Magnetic moments of EuIr2P2 (P3221)

The starting structure is Materials Project mp-21386.

VASP relaxed the atoms and the lattice in PBE+U, with PBE PAW potentials (P, Eu, Ir), a 520 eV cutoff, Gaussian smearing of 0.1 eV, U = 6 eV on Eu f and 5×5×4 k-points along the computed cell's own vectors. The spins are collinear and spin–orbit coupling is left out, so no moment has an orbital part. An atom's moment is the part within a sphere round it, so the atoms' moments needn't add up to the cell's. In a test, a search of spin orders like the one below ended with antiparallel spins for three in four known antiferromagnets, and with parallel ones for seven in eight ferromagnets.

Computing times, on virtual CPUs of a shared Intel Xeon server
Method | k-points | Work | Runs | Total CPU time
PBE+U (VASP) | 5×5×4 | 1 cell of 15 atoms, relaxed | 4 | 7.2 h
A total includes any relaxation, mostly from another method's geometry, and further runs for band edges, spin states, other properties or references, whose cells and meshes can differ.

The PBE+U formation energy is against the pure elements, each relaxed by the same method, and has no fitted corrections. In a test on known compounds, such values lay typically 0.05 eV per atom from measured enthalpies, and over 0.18 in one case of ten. It doesn't show whether the crystal is stable against other compounds.

Net spin moment of the 15-atom cell: PBE+U gives 21.00 μB
Formation energy: PBE+U gives −0.931 eV/atom
Volume: PBE+U gives 18.73 Å³ per atom

In PBE+U the state given has parallel spins, and a gap at the computed k-points. Its spins started with sizes of 7 μB on Eu. The crystal was first relaxed from a start with parallel spins, and one other pattern of signs was then tried at that geometry. The first state is the one given. The other had antiparallel spins that don't cancel, with a net moment of 7.00 μB for this cell, and lay within 1 meV per atom of Eu of it, above or below. So small a difference leaves the true order open. The relaxation kept the symmetry of the atoms and their starting spins. Any distortions of under 0.02 Å were then averaged out.

The crystal is trigonal, P3221 (No. 154), with a = 6.747 Å, c = 7.127 Å. These and the sites are of the conventional cell, and the computed one has 15 atoms.

Element | Site | Position | Spin moment in PBE+U (μB)
P | 6c | 0.1203, 0.3393, 0.1239 | −0.01
Eu | 3b | 0.6026, 0, 0.1667 | 6.70
Ir | 3b | 0.1304, 0, 0.1667 | 0.00
Ir | 3a | 0, 0.5120, 1/3 | −0.02

The measured lattice constant a is 6.671 Å (quoted by García et al., 2021), while PBE+U gives 6.747 Å. The measured lattice constant c is 7.055 Å (quoted by García et al., 2021), while PBE+U gives 7.127 Å.